Relaxed structures: PtPd8Sn2

The outermost plane of Pd on both faces of a (001) film of PtPd8Sn2 was replaced by Ni, Cu or Au. The film has 22 atoms in its cell. They relaxed, at the in-plane lattice that an earlier step gave it.

A (001) film of PtPd8Sn2, about 12 Å thick (on the ordered crystal's own axes), relaxed in PBEsol:
22
Lattice="4.0777 0 0 0 7.3139 0 0 0 23.1976" pbc="T T F"
Sn 2.039 0 6.531
Pd 2.039 3.657 6.824
Pd 0 1.622 6.854
Pd 0 5.692 6.854
Pt 0 3.657 8.602
Pd 2.039 1.634 8.655
Pd 2.039 5.68 8.655
Pd 0 1.743 10.523
Pd 2.039 3.657 10.497
Pd 0 5.57 10.523
Sn 2.039 0 10.745
Sn 0 3.657 12.453
Pd 0 0 12.7
Pd 2.039 1.914 12.674
Pd 2.039 5.4 12.674
Pd 0 2.023 14.543
Pd 0 5.291 14.543
Pt 2.039 0 14.596
Pd 2.039 2.035 16.344
Pd 2.039 5.279 16.344
Pd 0 0 16.373
Sn 0 3.657 16.666

A (001) film of PtPd8Sn2, about 12 Å thick (on the ordered crystal's own axes), relaxed in r2SCAN:
22
Lattice="4.0777 0 0 0 7.3139 0 0 0 23.1976" pbc="T T F"
Sn 2.039 0 6.451
Pd 0 1.623 6.767
Pd 2.039 3.657 6.75
Pd 0 5.691 6.767
Pd 2.039 1.603 8.609
Pt 0 3.657 8.553
Pd 2.039 5.711 8.609
Pd 0 1.735 10.506
Pd 2.039 3.657 10.471
Pd 0 5.579 10.506
Sn 2.039 0 10.747
Sn 0 3.657 12.451
Pd 0 0 12.727
Pd 2.039 1.922 12.691
Pd 2.039 5.392 12.691
Pt 2.039 0 14.644
Pd 0 2.054 14.588
Pd 0 5.259 14.588
Pd 0 0 16.447
Pd 2.039 2.034 16.43
Pd 2.039 5.28 16.43
Sn 0 3.657 16.747

A (001) film of PtPd8Sn2, about 12 Å thick (on the ordered crystal's own axes), with Ni for the outermost Pd, spin-polarized, relaxed in PBEsol:
22
Lattice="4.0777 0 0 0 7.3139 0 0 0 23.1356" pbc="T T F"
Sn 2.039 0 6.575
Ni 2.039 3.657 7.067
Ni 0 1.465 7.159
Ni 0 5.849 7.159
Pt 0 3.657 8.459
Pd 2.039 1.683 8.624
Pd 2.039 5.631 8.624
Pd 0 1.753 10.48
Pd 2.039 3.657 10.487
Pd 0 5.561 10.48
Sn 2.039 0 10.71
Sn 0 3.657 12.426
Pd 0 0 12.649
Pd 2.039 1.904 12.655
Pd 2.039 5.41 12.655
Pd 0 1.974 14.512
Pd 0 5.34 14.512
Pt 2.039 0 14.677
Ni 2.039 2.192 15.977
Ni 2.039 5.122 15.977
Ni 0 0 16.068
Sn 0 3.657 16.561

A (001) film of PtPd8Sn2, about 12 Å thick (on the ordered crystal's own axes), with Ni for the outermost Pd, spin-polarized, relaxed in r2SCAN (doubtful):
22
Lattice="4.0777 0 0 0 7.3139 0 0 0 23.1356" pbc="T T F"
Sn 2.039 0 6.465
Ni 2.039 3.657 6.971
Ni 0 1.431 7.085
Ni 0 5.883 7.085
Pt 0 3.657 8.364
Pd 2.039 1.644 8.567
Pd 2.039 5.669 8.567
Pd 2.039 3.657 10.446
Pd 0 1.739 10.461
Pd 0 5.574 10.461
Sn 2.039 0 10.721
Sn 0 3.657 12.414
Pd 0 0 12.689
Pd 2.039 1.918 12.674
Pd 2.039 5.396 12.674
Pd 0 2.013 14.568
Pd 0 5.301 14.568
Pt 2.039 0 14.771
Ni 2.039 2.226 16.051
Ni 2.039 5.088 16.051
Ni 0 0 16.164
Sn 0 3.657 16.671

A (001) film of PtPd8Sn2, about 12 Å thick (on the ordered crystal's own axes), with Cu for the outermost Pd, relaxed in PBEsol:
22
Lattice="4.0777 0 0 0 7.3139 0 0 0 23.1356" pbc="T T F"
Sn 2.039 0 6.535
Cu 0 1.626 7.036
Cu 2.039 3.657 7.048
Cu 0 5.688 7.036
Pt 0 3.657 8.541
Pd 2.039 1.65 8.596
Pd 2.039 5.664 8.596
Pd 0 1.729 10.476
Pd 2.039 3.657 10.463
Pd 0 5.585 10.476
Sn 2.039 0 10.732
Sn 0 3.657 12.404
Pd 0 0 12.673
Pd 2.039 1.928 12.659
Pd 2.039 5.386 12.659
Pd 0 2.007 14.54
Pd 0 5.306 14.54
Pt 2.039 0 14.595
Cu 0 0 16.087
Cu 2.039 2.031 16.1
Cu 2.039 5.283 16.1
Sn 0 3.657 16.601

A (001) film of PtPd8Sn2, about 12 Å thick (on the ordered crystal's own axes), with Cu for the outermost Pd, relaxed in r2SCAN:
22
Lattice="4.0777 0 0 0 7.3139 0 0 0 23.1356" pbc="T T F"
Sn 2.039 0 6.444
Cu 0 1.642 6.951
Cu 2.039 3.657 6.998
Cu 0 5.672 6.951
Pd 2.039 1.617 8.542
Pt 0 3.657 8.487
Pd 2.039 5.697 8.542
Pd 2.039 3.657 10.433
Pd 0 1.719 10.459
Pd 0 5.595 10.459
Sn 2.039 0 10.736
Sn 0 3.657 12.4
Pd 0 0 12.703
Pd 2.039 1.938 12.677
Pd 2.039 5.375 12.677
Pt 2.039 0 14.649
Pd 0 2.04 14.593
Pd 0 5.273 14.593
Cu 0 0 16.138
Cu 2.039 2.015 16.184
Cu 2.039 5.299 16.184
Sn 0 3.657 16.691

A (001) film of PtPd8Sn2, about 12 Å thick (on the ordered crystal's own axes), with Au for the outermost Pd, relaxed in PBEsol:
22
Lattice="4.0777 0 0 0 7.3139 0 0 0 23.1356" pbc="T T F"
Sn 2.039 0 6.416
Au 0 1.773 6.632
Au 0 5.541 6.632
Au 2.039 3.657 6.719
Pd 2.039 1.586 8.588
Pt 0 3.657 8.629
Pd 2.039 5.728 8.588
Pd 0 1.719 10.479
Pd 2.039 3.657 10.458
Pd 0 5.594 10.479
Sn 2.039 0 10.743
Sn 0 3.657 12.393
Pd 0 0 12.678
Pd 2.039 1.938 12.657
Pd 2.039 5.376 12.657
Pt 2.039 0 14.506
Pd 0 2.071 14.548
Pd 0 5.243 14.548
Au 0 0 16.417
Au 2.039 1.884 16.504
Au 2.039 5.429 16.504
Sn 0 3.657 16.719

A (001) film of PtPd8Sn2, about 12 Å thick (on the ordered crystal's own axes), with Au for the outermost Pd, relaxed in r2SCAN:
22
Lattice="4.0777 0 0 0 7.3139 0 0 0 23.1356" pbc="T T F"
Sn 2.039 0 6.332
Au 0 1.777 6.541
Au 0 5.536 6.541
Au 2.039 3.657 6.65
Pd 2.039 1.558 8.54
Pd 2.039 5.756 8.54
Pt 0 3.657 8.584
Pd 2.039 3.657 10.439
Pd 0 1.713 10.461
Pd 0 5.601 10.461
Sn 2.039 0 10.741
Sn 0 3.657 12.395
Pd 0 0 12.697
Pd 2.039 1.944 12.675
Pd 2.039 5.37 12.675
Pt 2.039 0 14.552
Pd 0 2.099 14.595
Pd 0 5.215 14.595
Au 0 0 16.485
Au 2.039 1.879 16.595
Au 2.039 5.434 16.595
Sn 0 3.657 16.803
